Crystal record: Ag2GaBC2 (P-6m2)

Ag2GaBC2 was modelled from Li2GaBC2 (P-6m2; itself made from LiBC by substitution) by replacing Li by Ag.

Method
The geometry is from PBEsol (VASP, 520 eV cutoff) under symmetry constraints. Values from the machine-learned potential SevenNet-0 follow a separate relaxation.

Computing times, on virtual CPUs of a shared server
Method | k-points | One run
PBEsol (VASP) | 14×14×5 | 78 s on 1 CPU
SevenNet-0 | n/a | under 1 s on 1 CPU
One run is the wall time to compute the 6-atom cell from scratch, at fixed geometry with those k-points, plus any analysis of its bands, orbitals and charges, which differs between methods.

The cell's proportions changed by 23% as it relaxed. A machine-learned potential finds that this structure, once disturbed, distorts and gains at least 283 meV per atom. The density of states is a broadened average over interpolated bands, and can be 20% or more from the value at the Fermi level itself. The formation energy's elemental references include diamond-cubic C.

Structure
The crystal is hexagonal (P-6m2). Its primitive cell in POSCAR format:
Ag2GaBC2
1.0
3.0972 0 0
-1.5486 2.6822 0
0 0 8.8649
Ag B C Ga
2 1 2 1
Direct
0.6667 0.3333 0.7685
0.6667 0.3333 0.2315
0 0 0
0 0 0.5
0.3333 0.6667 0
0.3333 0.6667 0.5

Properties
Formation energy (eV/atom): PBEsol gives 0.920, SevenNet-0 gives 0.901
Volume per atom (Å³): PBEsol gives 12.27, SevenNet-0 gives 11.93
Density of states at E_F (states/eV per atom): PBEsol gives 0.24

It has no band gap in PBEsol, and the states at the Fermi level are mainly C p and Ag d. In GPAW, PBEsol gives a formation energy of 1.047 eV/atom.

Stability
At 0 K, SevenNet-0 finds it unstable, with imaginary vibration at the zone centre (down to 323i cm⁻¹). In PBEsol it is unstable against its elements.